Monoclinic K2Mn9O19 from first principles

The starting structure is that of Na2Ti9O19 (C2/m), with Ti replaced by Mn, and Na replaced by K.

Method
VASP relaxed the atoms and the lattice in PBE+U, with PBE PAW potentials (O, K_sv, Mn_pv), a 520 eV cutoff, Gaussian smearing of 0.05 eV, U = 3.9 eV on Mn d and 6×6×2 k-points along the computed cell's own vectors. r2SCAN was run once at that geometry, with no U, from the same starting spins. The spins are collinear and spin–orbit coupling is left out, so no moment has an orbital part. An atom's moment is the part within a sphere round it, so the atoms' moments needn't add up to the cell's. In a test, such moments on V to Ni lay typically 0.2 to 0.4 μB from measured ordered moments. In a test, a search of spin orders like the one below ended with antiparallel spins for three in four known antiferromagnets, and with parallel ones for seven in eight ferromagnets.

Computing times, on virtual CPUs of a shared server
Method | k-points | Work | Runs | Total CPU time
PBE+U (VASP) | 6×6×2 | 1 cell of 30 atoms, relaxed | 8 | 23 h
r2SCAN (VASP) | 6×6×2 | 1 cell of 30 atoms, fixed geometry | 1 | 7.1 h
A total includes any relaxation, mostly from another method's geometry, and further runs for band edges, spin states, other properties or references, whose cells and meshes can differ.

In a metal, r2SCAN tends to overstate moments. The PBE+U formation energy is against the pure elements, each relaxed by the same method but with no U on Mn. It includes the fitted corrections of Wang et al. (2021) that the Materials Project uses: −0.687 eV for each O and −1.668 eV for each Mn. In a test on known compounds, such values lay typically 0.05 eV per atom from measured enthalpies, and over 0.18 in one case of ten. It doesn't show whether the crystal is stable against other compounds.

Structure
The crystal is monoclinic, C2/m (No. 12), with a = 12.457 Å, b = 3.917 Å, c = 15.143 Å, β = 105.0°. These and the sites are of the conventional cell, and the computed one has 30 atoms.

Element | Site | Position | Spin moment in PBE+U (μB) | Spin moment in r2SCAN (μB)
O | 4i | 0.2417, 0, 0.2676 | −0.23 | −0.13
O | 4i | 0.1216, 0, 0.0026 | −0.30 | −0.06
O | 4i | 0.0805, 0, 0.7484 | −0.14 | −0.02
O | 4i | 0.3423, 0, 0.1151 | −0.23 | −0.08
O | 4i | 0.0807, 0, 0.4064 | −0.19 | 0.02
O | 4i | 0.6268, 0, 0.2930 | −0.24 | −0.12
O | 4i | 0.1491, 0, 0.5903 | −0.19 | −0.01
O | 4i | 0.7268, 0, 0.1411 | −0.23 | −0.13
O | 2d | 0, 1/2, 1/2 | −0.40 | −0.32
O | 4i | 0.0472, 0, 0.1521 | −0.13 | −0.01
K | 4i | 0.3206, 0, 0.5249 | 0.00 | 0.01
Mn | 4i | 0.1902, 0, 0.1222 | 3.41 | 3.05
Mn | 4i | 0.0777, 0, 0.2827 | 3.46 | 3.10
Mn | 4i | 0.1177, 0, 0.8803 | 3.49 | 3.15
Mn | 4i | 0.2170, 0, 0.7128 | 3.45 | 3.07
Mn | 2c | 0, 0, 1/2 | 3.43 | 3.06

Results
Property | Method and value
Net spin moment of the 30-atom cell | PBE+U gives 27.00 μB, r2SCAN gives 27.00 μB
Formation energy | PBE+U gives −1.628 eV/atom
Volume | PBE+U gives 11.89 Å³ per atom

In PBE+U the state given has antiparallel spins that don't cancel, and no gap or one of under 0.1 eV. Its spins started with sizes of 5 μB on Mn. The crystal was first relaxed from a start with parallel spins, and two other patterns of signs were then tried at that geometry. The first state is the one given. The nearest other had antiparallel spins that don't cancel, with a net moment of 3.14 μB for this cell, and lay 97 meV per atom of Mn above it. An order that wasn't tried may lie lower. The relaxation kept the symmetry of the atoms and their starting spins. Any distortions of under 0.02 Å were then averaged out.